Cubic Cr2Ni21B6 from first principles

The starting structure is that of Ti2Ni21B6 (Fm-3m), with Ti replaced by Cr.

VASP relaxed the atoms and the lattice in PBE, with PBE PAW potentials (B, Cr_pv, Ni_pv), a 520 eV cutoff, Gaussian smearing of 0.1 eV and 5×5×5 k-points along the computed cell's own vectors. The spins are collinear and spin–orbit coupling is left out, so no moment has an orbital part. An atom's moment is the part within a sphere round it, so the atoms' moments needn't add up to the cell's. In a test, such moments on V to Ni lay typically 0.2 to 0.4 μB from measured ordered moments. In a test, a search of spin orders like the one below ended with antiparallel spins for three in four known antiferromagnets, and with parallel ones for seven in eight ferromagnets.

Computing times, on virtual CPUs of a shared Intel Xeon server
Method | k-points | Work | Runs | Total CPU time
PBE (VASP) | 5×5×5 | 1 cell of 29 atoms, relaxed | 2 | 2.1 h
A total includes any relaxation, mostly from another method's geometry, and further runs for band edges, spin states, other properties or references, whose cells and meshes can differ.

The PBE formation energy is against the pure elements, each relaxed by the same method, and has no fitted corrections. In a test on known compounds, such values lay typically 0.05 eV per atom from measured enthalpies, and over 0.18 in one case of ten. It doesn't show whether the crystal is stable against other compounds.

The crystal is cubic (Fm-3m). Its 29-atom cell in extended XYZ format, in Å:
29
Lattice="0 5.2217 5.2217 5.2217 0 5.2217 5.2217 5.2217 0" pbc="T T T"
B 5.222 5.222 7.615
B 5.222 2.828 5.222
B 2.828 5.222 5.222
B 5.222 5.222 2.828
B 5.222 7.615 5.222
B 7.615 5.222 5.222
Cr 7.832 7.832 7.832
Cr 2.611 2.611 2.611
Ni 0 0 0
Ni 3.995 3.995 6.448
Ni 3.995 6.448 3.995
Ni 6.448 3.995 3.995
Ni 6.448 6.448 6.448
Ni 6.448 6.448 3.995
Ni 6.448 3.995 6.448
Ni 3.995 6.448 6.448
Ni 3.995 3.995 3.995
Ni 1.772 1.772 0
Ni 1.772 5.222 3.45
Ni 5.222 1.772 3.45
Ni 1.772 3.45 5.222
Ni 1.772 0 1.772
Ni 5.222 3.45 1.772
Ni 3.45 1.772 5.222
Ni 3.45 5.222 1.772
Ni 0 1.772 1.772
Ni 3.45 3.45 0
Ni 3.45 0 3.45
Ni 0 3.45 3.45

Spin moments in μB, in the same order of atoms:
PBE: −0.01 −0.01 −0.01 −0.01 −0.01 −0.01 2.64 2.64 0.28 0.01 0.01 0.01 0.01 0.01 0.01 0.01 0.01 0.10 0.10 0.10 0.10 0.10 0.10 0.10 0.10 0.10 0.10 0.10 0.10

Net spin moment of the 29-atom cell: PBE gives 6.87 μB
Formation energy: PBE gives −0.210 eV/atom
Volume: PBE gives 9.82 Å³ per atom

In PBE the state given has parallel spins, and no gap or one of under 0.1 eV. Its spins started with sizes of 3 μB on Cr and 1.5 μB on Ni. The crystal was first relaxed from a start with parallel spins, and one other pattern of signs was then tried at that geometry. The first state is the one given. The other had antiparallel spins that cancel, and lay 23 meV per atom of Cr above it. An order that wasn't tried may lie lower. The relaxation kept the symmetry of the atoms and their starting spins. Any distortions of under 0.02 Å were then averaged out.